Relaxed structures: AuAl

The amount of Zn in AuAl was varied, by putting it in place of one Al atom in cells of 32, 16 and 8 atoms. In each cell the atoms and the lattice relaxed.

AuAl (Pnma), relaxed in r2SCAN:
{"group": "Pnma", "cell": {"a": 6.176, "b": 3.548, "c": 6.297}, "sites": [["Al", "4c", 0.1765, 0.25, 0.9278], ["Au", "4c", 0.0071, 0.25, 0.3122]]}

AuAl (Pnma), relaxed in HISS:
{"group": "Pnma", "cell": {"a": 6.174, "b": 3.495, "c": 6.341}, "sites": [["Al", "4c", 0.1749, 0.25, 0.9304], ["Au", "4c", 0.0071, 0.25, 0.3141]]}

AuAl (Pnma), relaxed in HSE06:
{"group": "Pnma", "cell": {"a": 6.191, "b": 3.515, "c": 6.336}, "sites": [["Al", "4c", 0.1757, 0.25, 0.9294], ["Au", "4c", 0.0075, 0.25, 0.3136]]}

Zn substituting for Al in AuAl (Pnma), 6.25% Zn, relaxed in r2SCAN:
32
Lattice="-6.4119 0 6.1538 6.2411 0 6.3161 -0.0854 6.9654 6.2349" pbc="T T T"
Au -1.247 0.858 3.136
Al 2.694 0.909 4.235
Al -0.542 2.612 5.13
Au 1.875 2.612 6.207
Au -2.06 0.857 6.253
Au 4.268 0.872 6.344
Au -2.06 4.367 6.253
Al -5.973 0.885 7.269
Al 0.321 0.868 7.356
Al 0.321 4.356 7.356
Zn -2.849 2.612 8.211
Al -2.836 6.06 8.208
Al 3.481 2.612 8.288
Au -5.311 2.612 9.269
Au 1.062 2.612 9.315
Au 1.08 6.122 9.323
Au -1.29 0.849 9.42
Au -1.29 4.375 9.42
Au 4.994 4.366 9.452
Al -3.718 4.316 10.388
Al 2.583 0.863 10.489
Al 2.583 4.361 10.489
Al -0.591 2.612 11.355
Al -0.592 6.101 11.36
Al 5.735 6.088 11.442
Au 1.797 2.612 12.422
Au -4.529 6.085 12.36
Au 1.797 6.104 12.441
Au -2.143 4.352 12.498
Al 0.268 4.339 13.585
Al -2.921 6.129 14.443
Au 0.995 6.067 15.558

Zn substituting for Al in AuAl (Pnma), 6.25% Zn, relaxed in PBEsol:
32
Lattice="-6.4069 0 6.1675 6.2012 0 6.2937 -0.1029 6.9053 6.2306" pbc="T T T"
Au -1.24 0.845 3.14
Al 2.682 0.907 4.221
Al -0.556 2.589 5.119
Au 1.86 2.589 6.177
Au -2.078 0.863 6.284
Au 4.226 0.868 6.349
Au -2.078 4.316 6.285
Al -5.964 0.869 7.28
Al 0.313 0.857 7.352
Al 0.313 4.322 7.352
Zn -2.877 2.589 8.227
Al -2.867 6.009 8.205
Al 3.437 2.589 8.275
Au -5.333 2.589 9.261
Au 1.024 2.589 9.301
Au 1.037 6.066 9.315
Au -1.303 0.844 9.415
Au -1.303 4.335 9.415
Au 4.961 4.334 9.434
Al -3.724 4.272 10.388
Al 2.558 0.86 10.479
Al 2.558 4.319 10.479
Al -0.625 2.589 11.347
Al 5.664 6.033 11.418
Al -0.64 6.052 11.355
Au -4.537 6.03 12.331
Au 1.765 2.589 12.398
Au 1.767 6.055 12.394
Au -2.181 4.311 12.516
Al 0.238 4.31 13.573
Al -2.969 6.075 14.436
Au 0.934 6.019 15.546

Zn substituting for Al in AuAl (Pnma), 6.25% Zn, relaxed in HISS:
32
Lattice="-6.4379 0 6.1482 6.267 0 6.311 -0.0854 6.8957 6.2296" pbc="T T T"
Au -1.239 0.848 3.127
Al 2.715 0.898 4.226
Al -0.54 2.586 5.138
Au -2.083 0.847 6.243
Au 1.892 2.586 6.207
Au -2.083 4.325 6.243
Au 4.277 0.862 6.336
Al -6.002 0.884 7.253
Al 0.306 0.857 7.343
Al 0.306 4.315 7.343
Zn -2.871 2.586 8.213
Al -2.86 5.998 8.21
Al 3.487 2.586 8.287
Au -5.344 2.586 9.273
Au 1.054 2.586 9.305
Au 1.074 6.062 9.318
Au -1.284 0.833 9.417
Au -1.284 4.339 9.417
Au 5.028 4.324 9.438
Al -3.723 4.274 10.375
Al 2.607 0.852 10.465
Al 2.607 4.32 10.465
Al -0.583 2.586 11.352
Al -0.579 6.045 11.364
Al 5.773 6.023 11.446
Au 1.819 2.586 12.398
Au -4.536 6.023 12.352
Au 1.817 6.045 12.433
Au -2.161 4.31 12.485
Al 0.265 4.288 13.564
Al -2.946 6.07 14.44
Au 0.988 6.005 15.547

Zn substituting for Al in AuAl (Pnma), 6.25% Zn, relaxed in HSE06:
32
Lattice="-6.4401 0 6.1747 6.2652 0 6.3342 -0.0875 6.9226 6.2545" pbc="T T T"
Au -1.244 0.851 3.143
Al 2.711 0.902 4.249
Al -0.545 2.596 5.153
Au 1.886 2.596 6.228
Au -2.081 0.849 6.27
Au -2.081 4.343 6.27
Au 4.278 0.866 6.366
Al -6 0.887 7.289
Al 0.309 0.86 7.377
Al 0.309 4.332 7.377
Zn -2.871 2.596 8.24
Al -2.859 6.021 8.238
Al 3.487 2.596 8.315
Au -5.345 2.596 9.309
Au 1.055 2.596 9.341
Au 1.074 6.086 9.351
Au -1.289 0.836 9.456
Au 5.022 4.341 9.477
Au -1.289 4.356 9.456
Al -3.729 4.29 10.423
Al 2.6 0.854 10.512
Al 2.6 4.338 10.512
Al -0.592 2.596 11.392
Al -0.587 6.066 11.404
Al 5.766 6.049 11.483
Au 1.811 2.596 12.442
Au -4.543 6.046 12.398
Au -2.162 4.326 12.541
Au 1.809 6.068 12.478
Al 0.265 4.305 13.624
Al -2.947 6.094 14.492
Au 0.987 6.028 15.606

Zn substituting for Al in AuAl (Pnma), 12.5% Zn, relaxed in r2SCAN:
16
Lattice="0 7.0922 0 0.0808 -3.5461 -6.1221 -6.3259 3.5461 -0.0841" pbc="T T T"
Au -1.892 0.87 -6.102
Au -1.892 4.449 -6.102
Al -5.804 0.906 -5.104
Al -5.804 4.413 -5.104
Al -2.639 -0.887 -4.182
Zn -2.666 2.66 -4.195
Au -5.089 6.206 -3.181
Au -5.115 2.66 -3.147
Au -1.134 0.873 -3.011
Au -1.134 4.446 -3.011
Al -3.573 0.907 -2.048
Al -3.573 4.412 -2.048
Al -0.445 2.66 -1.103
Al -0.464 6.206 -1.07
Au -4.366 2.66 -0.101
Au -4.368 6.206 -0.14

Zn substituting for Al in AuAl (Pnma), 12.5% Zn, relaxed in PBEsol:
16
Lattice="0 7.0579 0 0.0838 -3.529 -6.1012 -6.2914 3.529 -0.0802" pbc="T T T"
Au -1.891 0.873 -6.063
Au -1.891 4.42 -6.063
Al -5.762 0.898 -5.088
Al -5.762 4.395 -5.088
Al -2.615 -0.882 -4.162
Zn -2.657 2.647 -4.169
Au -5.104 2.647 -3.153
Au -5.067 6.176 -3.174
Au -1.116 0.88 -2.992
Au -1.116 4.413 -2.992
Al -3.555 0.91 -2.042
Al -3.555 4.384 -2.042
Al -0.45 2.647 -1.089
Al -0.465 6.176 -1.071
Au -4.328 6.176 -0.152
Au -4.328 2.647 -0.111

Zn substituting for Al in AuAl (Pnma), 12.5% Zn, relaxed in HISS:
16
Lattice="0 7.0126 0 0.0805 -3.5063 -6.1241 -6.3554 3.5063 -0.0849" pbc="T T T"
Au -1.914 0.855 -6.109
Au -1.914 4.405 -6.109
Al -5.843 0.906 -5.113
Al -5.843 4.354 -5.113
Zn -2.693 2.63 -4.19
Al -2.663 6.136 -4.177
Au -5.125 6.136 -3.186
Au -5.15 2.63 -3.138
Au -1.127 0.858 -3.011
Au -1.127 4.401 -3.011
Al -3.578 0.898 -2.057
Al -3.578 4.362 -2.057
Al -0.433 2.63 -1.101
Al -0.457 6.136 -1.052
Au -4.375 6.136 -0.152
Au -4.379 2.63 -0.095

Zn substituting for Al in AuAl (Pnma), 12.5% Zn, relaxed in HSE06:
16
Lattice="0 7.0528 0 0.0806 -3.5264 -6.1402 -6.3535 3.5264 -0.085" pbc="T T T"
Au -1.91 0.857 -6.123
Au -1.91 4.432 -6.123
Al -5.836 0.911 -5.122
Al -5.836 4.379 -5.122
Al -2.657 -0.882 -4.192
Zn -2.683 2.645 -4.205
Au -5.12 6.171 -3.198
Au -5.146 2.645 -3.149
Au -1.13 0.86 -3.015
Au -1.13 4.429 -3.015
Al -3.583 0.902 -2.058
Al -3.583 4.388 -2.058
Al -0.438 2.645 -1.11
Al -0.462 6.171 -1.058
Au -4.377 6.171 -0.155
Au -4.382 2.645 -0.098

Zn substituting for Al in AuAl (Pnma), 25% Zn, relaxed in r2SCAN:
8
Lattice="0 3.5053 0 -0.0752 0 6.1139 6.3747 0 0.0904" pbc="T T T"
Au 4.383 0.876 0.1
Al 0.42 0.876 1.11
Zn 3.615 2.629 2.01
Au 1.157 2.629 3.051
Au 5.173 0.876 3.218
Al 2.727 0.876 4.135
Al 5.845 2.629 5.122
Au 1.879 2.629 6.071

Zn substituting for Al in AuAl (Pnma), 25% Zn, relaxed in PBEsol:
8
Lattice="0 3.4559 0 -0.0866 0 6.0967 6.3824 0 0.0783" pbc="T T T"
Au 4.383 0.864 0.112
Al 0.425 0.864 1.103
Zn 3.591 2.592 2.01
Au 1.137 2.592 3.035
Au 5.176 0.864 3.195
Al 2.739 0.864 4.114
Al 5.844 2.592 5.097
Au 1.888 2.592 6.034

Zn substituting for Al in AuAl (Pnma), 25% Zn, relaxed in HISS:
8
Lattice="0 3.3534 0 -0.0877 0 6.1893 6.5178 0 0.0802" pbc="T T T"
Au 4.484 0.838 0.091
Al 0.395 0.838 1.129
Zn 3.624 2.515 2.031
Au 1.166 2.515 3.104
Au 5.283 0.838 3.24
Al 2.839 0.838 4.176
Al 6.01 2.515 5.18
Au 1.919 2.515 6.126

Zn substituting for Al in AuAl (Pnma), 25% Zn, relaxed in HSE06:
8
Lattice="0 3.3823 0 -0.089 0 6.1983 6.5115 0 0.0789" pbc="T T T"
Au 4.484 0.846 0.09
Al 0.4 0.846 1.133
Zn 3.629 2.537 2.03
Au 1.166 2.537 3.106
Au 5.276 0.846 3.247
Al 2.827 0.846 4.186
Al 5.997 2.537 5.183
Au 1.912 2.537 6.133
